Relaxed structures: Sn3Ge4Si3

Biaxial strain was applied to Sn3Ge4Si3 in the (100) plane. Positive strain is tensile. Indices refer to the conventional cell of the ordered crystal (Cm). The atoms and the rest of the lattice relaxed, so that the only stress is the imposed one.

Sn3Ge4Si3 (Cm), -1.6% biaxial strain in the (100) plane, relaxed in PBE (VASP):
{"group": "Cm", "cell": {"a": 13.878, "b": 4.138, "c": 10.131, "beta": 118.5}, "sites": [["Ge", "2a", 0.0024, 0, 0.0143], ["Ge", "2a", 0.0041, 0, 0.2593], ["Ge", "2a", 0.2932, 0.5, 0.4396], ["Ge", "2a", 0.3875, 0, 0.5825], ["Si", "2a", 0.1016, 0.5, 0.3871], ["Si", "2a", 0.1956, 0, 0.7992], ["Si", "2a", 0.3148, 0.5, 0.2163], ["Sn", "2a", 0.0962, 0.5, 0.6404], ["Sn", "2a", 0.208, 0, 0.0619], ["Sn", "2a", 0.3966, 0, 0.8494]]}

Sn3Ge4Si3 (Cm), -0.8% biaxial strain in the (100) plane, relaxed in PBE (VASP):
{"group": "Cm", "cell": {"a": 13.878, "b": 4.171, "c": 10.213, "beta": 118.96}, "sites": [["Ge", "2a", 0.1126, 0.5, 0.4174], ["Ge", "2a", 0.2064, 0, 0.5605], ["Ge", "2a", 0.4958, 0.5, 0.7408], ["Ge", "2a", 0.4981, 0.5, 0.9856], ["Si", "2a", 0.1857, 0, 0.7838], ["Si", "2a", 0.3047, 0.5, 0.2007], ["Si", "2a", 0.3986, 0, 0.6127], ["Sn", "2a", 0.103, 0.5, 0.1507], ["Sn", "2a", 0.2918, 0.5, 0.9383], ["Sn", "2a", 0.4033, 0, 0.3596]]}

Sn3Ge4Si3 (Cm), +0.8% biaxial strain in the (100) plane, relaxed in PBE (VASP):
{"group": "Cm", "cell": {"a": 13.885, "b": 4.239, "c": 10.378, "beta": 119.83}, "sites": [["Ge", "2a", 0.1128, 0.5, 0.4172], ["Ge", "2a", 0.2058, 0, 0.5608], ["Ge", "2a", 0.4956, 0.5, 0.741], ["Ge", "2a", 0.4989, 0.5, 0.9854], ["Si", "2a", 0.1866, 0, 0.7839], ["Si", "2a", 0.3051, 0.5, 0.2005], ["Si", "2a", 0.3988, 0, 0.6122], ["Sn", "2a", 0.1024, 0.5, 0.1507], ["Sn", "2a", 0.2916, 0.5, 0.9387], ["Sn", "2a", 0.4023, 0, 0.3595]]}

Sn3Ge4Si3 (Cm), +1.6% biaxial strain in the (100) plane, relaxed in PBE (VASP):
{"group": "Cm", "cell": {"a": 13.886, "b": 4.272, "c": 10.46, "beta": 120.24}, "sites": [["Ge", "2a", 0.113, 0.5, 0.4171], ["Ge", "2a", 0.2055, 0, 0.5609], ["Ge", "2a", 0.4954, 0.5, 0.741], ["Ge", "2a", 0.4993, 0.5, 0.9853], ["Si", "2a", 0.1871, 0, 0.784], ["Si", "2a", 0.3054, 0.5, 0.2005], ["Si", "2a", 0.399, 0, 0.6121], ["Sn", "2a", 0.1021, 0.5, 0.1507], ["Sn", "2a", 0.2914, 0.5, 0.9389], ["Sn", "2a", 0.4018, 0, 0.3595]]}

Sn3Ge4Si3 (Cm), +1.6% biaxial strain in the (100) plane, other dimensions held, relaxed in PBE (VASP):
{"group": "Cm", "cell": {"a": 13.935, "b": 4.272, "c": 10.46, "beta": 119.78}, "sites": [["Ge", "2a", 0.1129, 0.5, 0.4171], ["Ge", "2a", 0.2057, 0, 0.5608], ["Ge", "2a", 0.4956, 0.5, 0.7411], ["Ge", "2a", 0.4991, 0.5, 0.9855], ["Si", "2a", 0.187, 0, 0.7842], ["Si", "2a", 0.3052, 0.5, 0.2005], ["Si", "2a", 0.399, 0, 0.612], ["Sn", "2a", 0.1023, 0.5, 0.1506], ["Sn", "2a", 0.2914, 0.5, 0.9388], ["Sn", "2a", 0.4019, 0, 0.3592]]}
